Relaxed structures: Zn3In2Ge3N8

One point defect at a time was put into Zn3In2Ge3N8: N vacancy (site 2 of 8); N vacancy (site 6 of 8). The perfect cell has 32 atoms. Its lattice was held, and the atoms relaxed.

Zn3In2Ge3N8 (Pm), relaxed in r2SCAN:
{"group": "Pm", "cell": {"a": 5.754, "b": 3.235, "c": 10.693, "beta": 91.58}, "sites": [["Ge", "1a", 0.8246, 0, 0.2599], ["Ge", "1b", 0.0227, 0.5, 0.4996], ["Ge", "1b", 0.3249, 0.5, 0.7408], ["In", "1a", 0.5073, 0, 0.9995], ["In", "1b", 0.0009, 0.5, 0.003], ["N", "1a", 0.4788, 0, 0.6948], ["N", "1a", 0.5198, 0, 0.2011], ["N", "1a", 0.8331, 0, 0.9242], ["N", "1a", 0.8506, 0, 0.44], ["N", "1b", 0.0155, 0.5, 0.6736], ["N", "1b", 0.3187, 0.5, 0.4472], ["N", "1b", 0.3246, 0.5, 0.9158], ["N", "1b", 0.9811, 0.5, 0.2087], ["Zn", "1a", 0.4914, 0, 0.5035], ["Zn", "1a", 0.8305, 0, 0.7398], ["Zn", "1b", 0.3421, 0.5, 0.2649]]}

Zn3In2Ge3N8 (Pm), relaxed in PBEsol:
{"group": "Pm", "cell": {"a": 5.732, "b": 3.235, "c": 10.687, "beta": 91.47}, "sites": [["Ge", "1a", 0.824, 0, 0.2597], ["Ge", "1b", 0.0221, 0.5, 0.4995], ["Ge", "1b", 0.3258, 0.5, 0.7405], ["In", "1a", 0.507, 0, 0.9999], ["In", "1b", 0.0004, 0.5, 0.0034], ["N", "1a", 0.4813, 0, 0.6941], ["N", "1a", 0.5172, 0, 0.2009], ["N", "1a", 0.8336, 0, 0.9238], ["N", "1a", 0.8482, 0, 0.4403], ["N", "1b", 0.014, 0.5, 0.6741], ["N", "1b", 0.3206, 0.5, 0.447], ["N", "1b", 0.3252, 0.5, 0.9161], ["N", "1b", 0.9828, 0.5, 0.2088], ["Zn", "1a", 0.4919, 0, 0.5035], ["Zn", "1a", 0.8313, 0, 0.74], ["Zn", "1b", 0.3414, 0.5, 0.2647]]}

A neutral N vacancy (site 2 of 8) in Zn3In2Ge3N8 (Pm), 32-atom cell, spin-polarized, relaxed in r2SCAN:
31
Lattice="0 -6.4706 0 5.7539 -3.2353 -0.0788 -0.149 3.2353 10.6923" pbc="T T T"
In 2.818 -4.853 -0.033
N 3.855 -6.476 0.842
N 0.94 -4.853 0.819
N 3.855 -3.23 0.842
N 0.941 -1.618 0.799
Ge 3.838 -6.484 2.706
Ge 3.838 -3.222 2.706
Zn 0.917 -4.853 2.786
Zn 0.934 -1.618 2.763
N 2.945 -4.853 3.217
N 2.945 -1.618 3.23
N 5.603 -6.454 3.415
N 5.603 -3.252 3.415
Zn 3.084 -4.853 5.187
Ge 5.59 -6.463 5.3
Ge 5.59 -3.243 5.3
Zn 2.843 -1.618 5.274
N 3.851 -6.485 5.87
N 3.851 -3.221 5.87
N 0.79 -1.618 5.982
Zn 3.667 -3.237 7.827
Zn 3.667 0.002 7.827
Ge 0.869 1.618 7.823
Ge 0.877 -1.618 7.915
N 2.615 -4.853 8.476
N -0.035 -3.227 8.481
N 2.627 -1.618 8.51
N -0.035 -0.009 8.481
In 5.59 -6.468 10.588
In 5.59 -3.238 10.588
In 2.666 1.618 10.633

A neutral N vacancy (site 2 of 8) in Zn3In2Ge3N8 (Pm), 32-atom cell, spin-polarized, relaxed in PBEsol:
31
Lattice="0 -6.469 0 5.7316 -3.2345 -0.073 -0.1377 3.2345 10.686" pbc="T T T"
In 2.81 -4.852 -0.034
N 3.838 -6.475 0.843
N 0.936 -4.852 0.825
N 3.838 -3.228 0.843
N 0.935 -1.617 0.802
Ge 3.822 -6.483 2.71
Ge 3.822 -3.221 2.71
Zn 0.912 -4.852 2.783
Zn 0.929 -1.617 2.759
N 2.924 -4.852 3.226
N 2.924 -1.617 3.239
N 5.595 -6.453 3.414
N 5.595 -3.251 3.414
Zn 3.083 -4.852 5.187
Ge 5.576 -6.467 5.303
Ge 5.576 -3.236 5.303
Zn 2.832 -1.617 5.273
N 3.83 -6.486 5.876
N 3.83 -3.218 5.876
N 0.805 -1.617 5.975
Zn 3.665 -3.237 7.831
Zn 3.665 0.003 7.831
Ge 0.877 1.617 7.818
Ge 0.885 -1.617 7.914
N 2.628 -4.852 8.472
N -0.034 -3.226 8.473
N 2.641 -1.617 8.509
N -0.034 -0.008 8.473
In 5.582 -6.465 10.583
In 5.582 -3.238 10.583
In 2.668 1.617 10.624

A neutral N vacancy (site 6 of 8) in Zn3In2Ge3N8 (Pm), 32-atom cell, relaxed in r2SCAN:
31
Lattice="0 -6.4706 0 5.7539 -3.2353 -0.0788 -0.149 3.2353 10.6923" pbc="T T T"
N 3.867 -6.471 0.849
N 0.964 -4.862 0.798
N 0.964 -1.609 0.798
N 3.868 -3.235 0.879
Ge 3.852 -6.471 2.715
Zn 0.938 -4.852 2.774
Ge 3.851 -3.235 2.752
Zn 0.938 -1.619 2.774
N 2.962 -4.869 3.282
N 2.962 -1.601 3.282
N 5.606 -6.471 3.424
N 5.624 -3.235 3.414
Ge 5.458 -6.471 5.32
Zn 2.817 -4.875 5.311
Ge 5.59 -3.235 5.272
Zn 2.817 -1.596 5.311
N 3.853 -3.235 5.851
N 0.807 -4.882 5.971
N 0.807 -1.588 5.971
Zn 3.647 0 7.654
Zn 3.699 -3.235 7.819
Ge 0.896 -1.607 7.884
Ge 0.896 1.607 7.884
N -0.044 -3.235 8.415
N 2.659 -4.867 8.462
N 2.659 -1.603 8.462
N -0.008 0 8.473
In 5.591 -6.471 10.572
In 2.697 -1.611 10.639
In 2.697 1.611 10.639
In -0.147 0 10.676

A neutral N vacancy (site 6 of 8) in Zn3In2Ge3N8 (Pm), 32-atom cell, relaxed in PBEsol:
31
Lattice="0 -6.469 0 5.7316 -3.2345 -0.073 -0.1377 3.2345 10.686" pbc="T T T"
N 3.848 -6.469 0.849
N 0.962 -4.858 0.803
N 0.962 -1.611 0.803
N 3.853 -3.235 0.878
Ge 3.83 -6.469 2.719
Zn 0.926 -4.845 2.77
Ge 3.835 -3.235 2.751
Zn 0.926 -1.624 2.77
N 2.935 -4.865 3.287
N 2.935 -1.604 3.287
N 5.587 -6.469 3.431
N 5.614 -3.235 3.408
Ge 5.41 -6.469 5.334
Zn 2.792 -4.832 5.296
Ge 5.583 -3.235 5.271
Zn 2.792 -1.637 5.296
N 3.841 -3.235 5.86
N 0.819 -4.878 5.964
N 0.819 -1.591 5.964
Zn 3.673 0 7.696
Zn 3.705 -3.235 7.826
Ge 0.909 -1.604 7.882
Ge 0.909 1.604 7.882
N -0.033 -3.235 8.412
N 2.679 -4.868 8.454
N 2.679 -1.601 8.454
N -0.004 0 8.468
In 5.587 -6.469 10.572
In 2.702 -1.61 10.628
In 2.702 1.61 10.628
In -0.134 0 10.664
